Relaxed structures: CoSi2

One point defect at a time was put into CoSi2: Si vacancy; Si interstitial; H interstitial. The perfect cell has 24 atoms. Its lattice was held, and the atoms relaxed.

A neutral Si interstitial in CoSi2 (Fm-3m), 24-atom cell, relaxed in PBE (VASP):
{"group": "I4mm", "cell": {"a": 7.578, "c": 10.717}, "sites": [["Co", "2a", 0, 0, 0.3205], ["Co", "2a", 0, 0, 0.9994], ["Co", "4b", 0, 0.5, 0.0103], ["Co", "8c", 0.2445, 0.2445, 0.2568], ["Si", "2a", 0, 0, 0.5238], ["Si", "8d", 0, 0.2455, 0.126], ["Si", "8d", 0, 0.2466, 0.8815], ["Si", "8d", 0, 0.2668, 0.6422], ["Si", "8d", 0, 0.2829, 0.3774]]}

A neutral H interstitial in CoSi2 (Fm-3m), 24-atom cell, relaxed in PBE (VASP):
{"group": "I4mm", "cell": {"a": 7.578, "c": 10.717}, "sites": [["Co", "2a", 0, 0, 0.0125], ["Co", "2a", 0, 0, 0.4938], ["Co", "4b", 0, 0.5, 0.4959], ["Co", "8c", 0.2466, 0.2466, 0.7488], ["H", "2a", 0, 0, 0.1499], ["Si", "8d", 0, 0.2464, 0.8763], ["Si", "8d", 0, 0.2472, 0.6212], ["Si", "8d", 0, 0.2513, 0.3715], ["Si", "8d", 0, 0.2639, 0.1266]]}
